Relaxed structures: PtSSe

One point defect at a time was put into PtSSe: Se vacancy (site 2 of 2); H interstitial; F interstitial. The perfect cell has 24 atoms. Its lattice was held, and the atoms relaxed.

PtSSe (P3m1), relaxed in PBE+D3(BJ) (VASP):
{"group": "P3m1", "cell": {"a": 3.637, "c": 10.327}, "sites": [["Pt", "1a", 0, 0, 0.1234], ["Pt", "1c", "2/3", "1/3", 0.627], ["S", "1a", 0, 0, 0.7412], ["S", "1b", "1/3", "2/3", 0.5123], ["Se", "1b", "1/3", "2/3", 0.9917], ["Se", "1c", "2/3", "1/3", 0.2544]]}

A neutral Se vacancy (site 2 of 2) in PtSSe (P3m1), 24-atom cell, relaxed in PBE+D3(BJ) (VASP):
{"group": "P3m1", "cell": {"a": 7.275, "c": 10.327}, "sites": [["Pt", "1b", "1/3", "2/3", 0.1246], ["Pt", "1c", "2/3", "1/3", 0.6293], ["Pt", "3d", 0.1663, 0.3326, 0.6254], ["Pt", "3d", 0.3306, 0.1653, 0.1262], ["S", "1a", 0, 0, 0.5102], ["S", "1b", "1/3", "2/3", 0.7399], ["S", "3d", 0.3303, 0.1651, 0.7415], ["S", "3d", 0.5019, 0.0037, 0.5117], ["Se", "1c", "2/3", "1/3", 0.2533], ["Se", "3d", 0.1653, 0.3306, 0.2531], ["Se", "3d", 0.5, 0.0001, 0.9925]]}

A neutral H interstitial in PtSSe (P3m1), 24-atom cell, spin-polarized, relaxed in PBE+D3(BJ) (VASP):
25
Lattice="7.2748 0 0 -3.6374 6.3001 0 0 0 10.3271" pbc="T T T"
Pt 3.673 0.021 1.24
Pt 0.03 0.018 1.254
Pt -1.788 3.167 1.254
Pt 1.849 3.168 1.259
Se 1.86 1.055 2.595
Se 5.482 1.065 2.614
Se 0.024 4.233 2.595
Se 3.67 4.219 2.614
S 0.494 2.385 5.041
H -0.765 1.658 5.343
S 3.671 2.082 5.347
S -1.806 5.257 5.304
S 1.82 5.288 5.347
Pt 1.844 1.067 6.492
Pt 0.027 4.213 6.492
Pt 3.661 4.214 6.499
Pt 5.367 0.999 6.588
S -0.013 0.047 7.635
S -1.785 3.115 7.635
S 1.851 3.169 7.693
S -0.2 6.185 7.818
Se 0.03 2.117 10.222
Se 3.666 2.13 10.217
Se -1.783 5.271 10.22
Se 1.858 5.26 10.217

A neutral F interstitial in PtSSe (P3m1), 24-atom cell, spin-polarized, relaxed in PBE+D3(BJ) (VASP):
{"group": "P3m1", "cell": {"a": 7.275, "c": 10.327}, "sites": [["F", "1a", 0, 0, 0.4044], ["Pt", "1a", 0, 0, 0.1141], ["Pt", "1b", "1/3", "2/3", 0.6383], ["Pt", "3d", 0.3344, 0.1672, 0.6314], ["Pt", "3d", 0.5001, 0.0002, 0.116], ["S", "1a", 0, 0, 0.743], ["S", "1c", "2/3", "1/3", 0.5164], ["S", "3d", 0.1703, 0.3406, 0.5196], ["S", "3d", 0.5021, 0.0043, 0.7468], ["Se", "1b", "1/3", "2/3", 0.2493], ["Se", "1c", "2/3", "1/3", 0.9862], ["Se", "3d", 0.1667, 0.3334, 0.9835], ["Se", "3d", 0.333, 0.1665, 0.2465]]}
